Relaxed structures: MnFe2Si

In MnFe2Si, one Si atom in 8 was replaced by Ag, Cd or Pt. All runs used one cell of 32 atoms, in which the atoms and the lattice relaxed.

Ag substituting for Si in MnFe2Si (Fm-3m), 1 in 8, spin-polarized, relaxed in PBEsol:
{"group": "Fm-3m", "cell": {"a": 11.099}, "sites": [["Ag", "4b", 0, 0, 0.5], ["Fe", "32f", 0.1233, 0.1233, 0.1233], ["Fe", "32f", 0.132, 0.132, 0.368], ["Mn", "8c", 0.25, 0.25, 0.25], ["Mn", "24e", 0, 0, 0.2531], ["Si", "4a", 0, 0, 0], ["Si", "24d", 0, 0.25, 0.25]]}

Ag substituting for Si in MnFe2Si (Fm-3m), 1 in 8, spin-polarized, relaxed in r2SCAN (doubtful):
{"group": "Fm-3m", "cell": {"a": 11.368}, "sites": [["Ag", "4b", 0, 0, 0.5], ["Fe", "32f", 0.127, 0.127, 0.127], ["Fe", "32f", 0.1311, 0.1311, 0.3689], ["Mn", "8c", 0.25, 0.25, 0.25], ["Mn", "24e", 0, 0, 0.2491], ["Si", "4a", 0, 0, 0], ["Si", "24d", 0, 0.25, 0.25]]}

Cd substituting for Si in MnFe2Si (Fm-3m), 1 in 8, spin-polarized, relaxed in PBEsol:
{"group": "Fm-3m", "cell": {"a": 11.117}, "sites": [["Cd", "4b", 0, 0, 0.5], ["Fe", "32f", 0.1236, 0.1236, 0.1236], ["Fe", "32f", 0.1322, 0.1322, 0.3678], ["Mn", "8c", 0.25, 0.25, 0.25], ["Mn", "24e", 0, 0, 0.2514], ["Si", "4a", 0, 0, 0], ["Si", "24d", 0, 0.25, 0.25]]}

Cd substituting for Si in MnFe2Si (Fm-3m), 1 in 8, spin-polarized, relaxed in r2SCAN (doubtful):
{"group": "Fm-3m", "cell": {"a": 11.384}, "sites": [["Cd", "4b", 0, 0, 0.5], ["Fe", "32f", 0.127, 0.127, 0.127], ["Fe", "32f", 0.1318, 0.1318, 0.3682], ["Mn", "8c", 0.25, 0.25, 0.25], ["Mn", "24e", 0, 0, 0.2492], ["Si", "4a", 0, 0, 0], ["Si", "24d", 0, 0.25, 0.25]]}

Pt substituting for Si in MnFe2Si (Fm-3m), 1 in 8, spin-polarized, relaxed in PBEsol:
{"group": "Fm-3m", "cell": {"a": 11.087}, "sites": [["Fe", "32f", 0.1228, 0.1228, 0.1228], ["Fe", "32f", 0.1322, 0.1322, 0.3678], ["Mn", "8c", 0.25, 0.25, 0.25], ["Mn", "24e", 0, 0, 0.2561], ["Pt", "4b", 0, 0, 0.5], ["Si", "4a", 0, 0, 0], ["Si", "24d", 0, 0.25, 0.25]]}

Pt substituting for Si in MnFe2Si (Fm-3m), 1 in 8, spin-polarized, relaxed in r2SCAN (doubtful):
{"group": "Fm-3m", "cell": {"a": 11.34}, "sites": [["Fe", "32f", 0.1264, 0.1264, 0.1264], ["Fe", "32f", 0.1288, 0.1288, 0.3712], ["Mn", "8c", 0.25, 0.25, 0.25], ["Mn", "24e", 0, 0, 0.2479], ["Pt", "4b", 0, 0, 0.5], ["Si", "4a", 0, 0, 0], ["Si", "24d", 0, 0.25, 0.25]]}
